Ti4H7F (P-43m)

This crystal was modelled from TiH2 (Fm-3m) by replacing 12.5% of the H by F in an ordered pattern.

How was it computed?
VASP relaxed the cell in PBEsol, with PBE PAW potentials (H, F, Ti_sv), a 520 eV cutoff, Gaussian smearing of 0.1 eV. A copy was also relaxed with the machine-learned potential SevenNet-0.

Computing times, on virtual CPUs of a shared Intel Xeon server
Method | k-points | One run
PBEsol (VASP) | 7×7×7 | 2.7 min on 1 CPU
SevenNet-0 | n/a | under 1 s on 1 CPU
One run is the wall time to compute the 12-atom cell from scratch, at fixed geometry with those k-points, plus any analysis of its bands, orbitals and charges, which differs between methods.

The density of states is a broadened average over interpolated bands, and can be 20% or more from the value at the Fermi level itself. The spins were started parallel, and another order may lie lower.

What does the calculation predict?
Property | Method and value
Formation energy (eV/atom) | PBEsol gives −0.767, SevenNet-0 gives −0.770
Spin moment per atom (μB) | PBEsol gives 0.14
Volume per atom (Å³) | PBEsol gives 7.57, SevenNet-0 gives 7.44
Density of states within 0.4 eV of E_F (states/eV per atom) | PBEsol gives 0.53

It has no band gap in PBEsol, and the states at the Fermi level are mainly Ti d.

What is known of its stability?
At 0 K, SevenNet-0 finds it unstable, with imaginary vibration at the zone centre (down to 415i cm⁻¹). Its PBEsol energy of mixing from TiH2 and TiF2 in the Fm-3m structure is +90 meV/atom.

Where are the atoms?
data_Ti4H7F
_symmetry_space_group_name_H-M 'P-43m'
_symmetry_Int_Tables_number 215
_cell_length_a 4.495
_cell_length_b 4.495
_cell_length_c 4.495
_cell_angle_alpha 90
_cell_angle_beta 90
_cell_angle_gamma 90
loop_
_atom_site_label
_atom_site_fract_x
_atom_site_fract_y
_atom_site_fract_z
F1 0.5 0.5 0.5
H1 0 0 0.5
H2 0 0 0
H3 0 0.5 0.5
Ti1 0.2366 0.2366 0.7634